Sr2SiGeO6 (Fm-3m)

Sr2SiGeO6 was modelled from SrSiO3 (Pm-3m) by replacing 50% of the Si by Ge in an ordered pattern.

Structure relaxed by r2SCAN in our DFT code. Also run on that structure: the hybrid HSE06 (our DFT code) and RPA@r2SCAN (VASP). Relaxed separately: PBEsol (our DFT code).

Computing times, on virtual CPUs of a shared AMD EPYC server
Method | k-points | One run
r2SCAN (our DFT code) | 7×7×7 | 17 s on 1 CPU
PBEsol (our DFT code) | 7×7×7 | 12 s on 1 CPU
r2SCAN+D3(BJ) (our DFT code) | 7×7×7 | 10 s on 1 CPU
HLE17 (VASP) | 7×7×7 | not given
HSE06 (our DFT code) | 4×4×4 | 33 s on 1 CPU
r2SCAN0 (our DFT code) | 4×4×4 | 39 s on 1 CPU
RPA@r2SCAN (VASP) | n/a | not given
HSE06+BSE (VASP) | 7×7×7 | not given
One run is the wall time to compute the 10-atom cell from scratch, at fixed geometry with those k-points, plus any analysis of its bands, orbitals and charges, which differs between methods. The time of a method with +BSE in its name includes its semilocal bands and screening, but not the run whose gap it borrows. The RPA's time for a cell covers about twenty starts of its program, on the primitive cell and several k-meshes, which count as one run.

The RPA's numerical error is about 5 meV per atom in a crystal with a clear gap and 15 in one without, or at times three times that, so it doesn't resolve smaller differences.

The crystal is cubic (Fm-3m). Its primitive cell in POSCAR format:
Sr2SiGeO6
1.0
3.7285 0 3.7285
0 3.7285 3.7285
-3.7285 0 3.7285
O Ge Si Sr
6 1 1 2
Direct
0.9937 0.5 0.0063
0.5063 0.5 0.4937
0.5063 0.9875 0.0063
0.9937 0.0125 0.4937
0.9937 0.5 0.4937
0.5063 0.5 0.0063
0.25 0.5 0.75
0.75 0.5 0.25
0 0 0
0.5 0 0.5

Si has 6 O at 1.82 Å; Ge has 6 O at 1.91 Å.

Property | Method and value
Band gap (eV) | r2SCAN gives 2.09, HSE06 gives 3.14, PBEsol gives 1.35
Formation energy (eV/atom) | r2SCAN gives −2.720, PBEsol gives −2.607, RPA@r2SCAN gives −2.780
Volume per atom (Å³) | r2SCAN gives 10.37, PBEsol gives 10.34
Mean static permittivity | r2SCAN gives 19.5, PBEsol gives 20.5
Bulk modulus (GPa) | PBEsol gives 199
Harmonic-mean electron mass (m_e) | r2SCAN gives 0.266, PBEsol gives 0.244

In r2SCAN the gap is direct in this ordered cell; the valence edge is mainly O p; the conduction edge is mainly Ge s, Si s and O s. r2SCAN0 typically makes a semiconductor's gap 0.7 eV too wide. The hybrid r2SCAN0 in our DFT code disagrees on the band gap, giving 4.40 eV. Excitons were added by the Bethe-Salpeter equation (HSE06+BSE, in VASP), on r2SCAN bands moved rigidly to the gap of HSE06. The equation's k-mesh and limited bands can put its refractive index 5% off, or 10% near the absorption edge. HSE06's gap is often 1 to 3 eV too narrow in a wide-gap crystal, and about 1 eV in a thin film, which puts the excitons too low by as much, and an index up to 15% too high. In HSE06+BSE, the mean refractive index at 589 nm is 2.00.

At 0 K, r2SCAN finds no imaginary vibration at the zone centre. In RPA@r2SCAN (VASP), at the r2SCAN geometry, this crystal's energy of mixing from SrSiO3 and SrGeO3 in the Pm-3m structure is −3.1 meV/atom.